Orthorhombic Nb6V3Ni3C2 from first principles

The starting structure is Materials Project mp-1220550.

VASP relaxed the atoms and the lattice in PBE, with PBE PAW potentials (C, V_pv, Ni_pv, Nb_pv), a 520 eV cutoff, Gaussian smearing of 0.1 eV and 5×5×5 k-points along the computed cell's own vectors. The spins are collinear and spin–orbit coupling is left out, so no moment has an orbital part. An atom's moment is the part within a sphere round it, so the atoms' moments needn't add up to the cell's.

Computing times, on virtual CPUs of a shared Intel Xeon server
Method | k-points | Work | Runs | Total CPU time
PBE (VASP) | 5×5×5 | 1 cell of 28 atoms, relaxed | 5 | 17 h
A total includes any relaxation, mostly from another method's geometry, and further runs for band edges, spin states, other properties or references, whose cells and meshes can differ.

The PBE formation energy is against the pure elements, each relaxed by the same method, and has no fitted corrections. In a test on known compounds, such values lay typically 0.05 eV per atom from measured enthalpies, and over 0.18 in one case of ten. It doesn't show whether the crystal is stable against other compounds.

The crystal is orthorhombic, Imm2 (No. 44), with a = 8.173 Å, b = 8.201 Å, c = 11.598 Å. These and the sites are of the conventional cell, and the computed one has 28 atoms.

Element | Site | Position | Spin moment in PBE (μB)
C | 4d | 0, 0.2494, 0.9999 | 0.00
C | 4c | 0.2486, 0, 0.2483 | 0.00
V | 4d | 0, 0.2520, 0.5049 | 0.00
V | 4c | 0.2417, 0, 0.7516 | 0.00
V | 4d | 0, 0.3380, 0.2938 | 0.00
Ni | 4c | 0.3459, 0, 0.9530 | 0.00
Ni | 4d | 0, 0.1548, 0.7009 | 0.00
Ni | 4c | 0.1578, 0, 0.5458 | 0.00
Nb | 2b | 0, 1/2, 0.0696 | 0.00
Nb | 2b | 1/2, 0, 0.1882 | 0.00
Nb | 8e | 0.3097, 0.1891, 0.3738 | 0.00
Nb | 2a | 0, 0, 0.9391 | 0.00
Nb | 2a | 0, 0, 0.3176 | 0.00
Nb | 8e | 0.1910, 0.1900, 0.1235 | 0.00

Property | Method and value
Net spin moment of the 28-atom cell | PBE gives 0.00 μB
Formation energy | PBE gives −0.330 eV/atom
Volume | PBE gives 13.88 Å³ per atom

In PBE the state given has no atom with a moment of 0.1 μB or more, and no gap or one of under 0.1 eV. Its spins started with sizes of 2.5 μB on V and 1.5 μB on Ni. The crystal was first relaxed from a start with parallel spins, and two other patterns of signs were then tried at that geometry. Both ended with much the same moments as the first. An order that wasn't tried may lie lower. The relaxation kept the symmetry of the atoms and their starting spins. Any distortions of under 0.02 Å were then averaged out.